Crystal record: Li4CaCdGe2 (R-3m)

The starting structure is that of Li2CaGe (Fm-3m), with half of the Ca replaced by Cd in one ordered arrangement.

How was it computed?
The geometry is from PBE (GPAW, 550 eV cutoff) under symmetry constraints. Values from the machine-learned potential SevenNet-0 follow a separate relaxation.

Computing times, on virtual CPUs of a shared server
Method | k-points | One run
PBE (GPAW) | 10×10×10 | 3.5 min on 8 CPUs
revTPSS (VASP) | 10×10×10 | not given
SevenNet-0 | n/a | under 1 s on 1 CPU
One run is the wall time to compute the 8-atom cell from scratch, at fixed geometry with those k-points, plus any analysis of its bands, orbitals and charges, which differs between methods.

The density of states is a broadened average over interpolated bands, and can be 20% or more from the value at the Fermi level itself.

Where are the atoms?
The crystal is trigonal (R-3m). Its primitive cell in extended XYZ format, in Å:
8
Lattice="2.316 -4.0114 0 2.316 4.0114 0 -2.316 1.3371 7.7782" pbc="T T T"
Li 2.316 -1.337 1.261
Li 0 2.674 6.517
Li 2.316 1.337 4.71
Li 0 0 3.068
Ca 0 0 0
Ge 0 0 5.937
Ge 2.316 1.337 1.841
Cd 0 2.674 3.889

What does the calculation predict?
Property | Method and value
Formation energy (eV/atom) | PBE gives −0.315, SevenNet-0 gives −0.358
Volume per atom (Å³) | PBE gives 18.07, SevenNet-0 gives 17.88
Density of states at E_F (states/eV per atom) | PBE gives 0.24

It has no band gap in PBE.

What is known of its stability?
At 0 K, SevenNet-0 finds it unstable, with imaginary vibration at the zone centre (down to 42i cm⁻¹).